Zr2AuC (R-3m)

Zr2AuC was built from Nb2AuC (R-3m) by replacing Nb by Zr.

Method
Structure relaxed by r2SCAN in a DFT program. Relaxed separately: the hybrid HSE06.

Computing times, on virtual CPUs of a shared AMD EPYC server
Method | k-points | One run
r2SCAN | 15×15×15 | 88 s on 1 CPU
r2SCAN+SOC | 15×15×15 | 1.7 min on 2 CPUs
HSE06 | 12×12×12 | 31 s on 12 CPUs
One run is the wall time to compute the 4-atom cell from scratch, at fixed geometry with those k-points, plus any analysis of its bands, orbitals and charges, which differs between methods.

The formation energy's elemental references include diamond-cubic C. The plasma energy is the unscreened one, from the bands' slopes on the Fermi surface, which was sampled on a fine grid of its own, and not on the k-mesh. It is not the plasmon's energy, which is shifted by transitions between bands. Among metals that have been measured, Drude fits to optical data mostly come within 10% of such values for simple and noble metals. They are up to about 40% lower for transition metals and their compounds, and lower still for strongly correlated ones. The mean over directions is a root mean square. Spin-orbit coupling can matter with Au: in tests on metals with 5d elements, it lowered the plasma energy by 5% typically and 17% at most. The product ρλ of resistivity and mean free path follows from the Fermi surface alone, which was sampled on a fine grid of its own, and not on the k-mesh. It assumes one mean free path λ for all electrons, and gives neither ρ nor λ by itself. The smaller it is, the less resistivity a thin film's or wire's surfaces add. As a guide to real films it is rough: among metals that have been measured, fits to resistivity against thickness match it for some, and are larger for most, at times tenfold. The mean over directions is a harmonic one, and can be far from the value in any one direction: here the values in the basal plane and along c differ by a factor of up to 1.6. Spin-orbit coupling can matter with Au: in tests on W and Pt, it raised ρλ by 10 to 25%. HSE06 tends to make a metal's bands too wide and its moments too large, so a GGA is often nearer to measurement.

Structure
The crystal is trigonal (R-3m). Its primitive cell in JSON:
{"lattice_angstrom": [[-3.352, 0.0, 0.0], [1.676, -2.9029, 0.0], [1.676, 0.9676, 7.0284]], "species": ["C", "Zr", "Zr", "Au"], "fractional": [[0.0, 0.5, 0.5], [0.455, 0.2275, 0.6825], [0.545, 0.7725, 0.3175], [0.0, 0.0, 0.0]]}

Properties
Method | Formation energy (eV/atom) | Volume per atom (Å³) | Drude plasma energy (mean over directions), in eV | Resistivity times mean free path, ρλ (mean over directions), in 10⁻¹⁶ Ω m²
r2SCAN | −0.804 | 17.10 | 3.74 | 12.6
HSE06 | −0.763 | 16.99 | n/a | n/a

It has no band gap in r2SCAN, and the states at the Fermi level are mainly Zr d. It has none in HSE06 either.

Stability
At 0 K, PBEsol in a DFT program finds an imaginary vibration in a supercell of 500 atoms, which may only come from too few k-points.